Relaxed structures: La2ScAlO6

Biaxial strain was applied to La2ScAlO6 in the (0001) plane. Positive strain is tensile. The atoms and the rest of the lattice relaxed, so that the only stress is the imposed one.

La2ScAlO6 (R-3), -0.8% biaxial strain in the (0001) plane, relaxed in PBE (Quantum ESPRESSO):
{"group": "R-3", "cell": {"a": 5.572, "c": 13.614}, "sites": [["Al", "3a", 0, 0, 0], ["La", "6c", 0, 0, 0.2488], ["O", "18f", 0.0149, 0.5752, 0.7475], ["Sc", "3b", 0, 0, 0.5]]}

La2ScAlO6 (R-3), +0.8% biaxial strain in the (0001) plane, relaxed in PBE (Quantum ESPRESSO):
{"group": "R-3", "cell": {"a": 5.662, "c": 13.473}, "sites": [["Al", "3a", 0, 0, 0], ["La", "6c", 0, 0, 0.2469], ["O", "18f", 0.0164, 0.5794, 0.7482], ["Sc", "3b", 0, 0, 0.5]]}

La2ScAlO6 (R-3), +1.6% biaxial strain in the (0001) plane, relaxed in PBE (Quantum ESPRESSO):
{"group": "R-3", "cell": {"a": 5.707, "c": 13.409}, "sites": [["Al", "3a", 0, 0, 0], ["La", "6c", 0, 0, 0.2459], ["O", "18f", 0.0171, 0.5812, 0.7486], ["Sc", "3b", 0, 0, 0.5]]}

La2ScAlO6 (R-3), +1.6% biaxial strain in the (0001) plane, other dimensions held, relaxed in PBE (Quantum ESPRESSO):
{"group": "R-3", "cell": {"a": 5.707, "c": 13.541}, "sites": [["Al", "3a", 0, 0, 0], ["La", "6c", 0, 0, 0.246], ["O", "18f", 0.0169, 0.5812, 0.7485], ["Sc", "3b", 0, 0, 0.5]]}
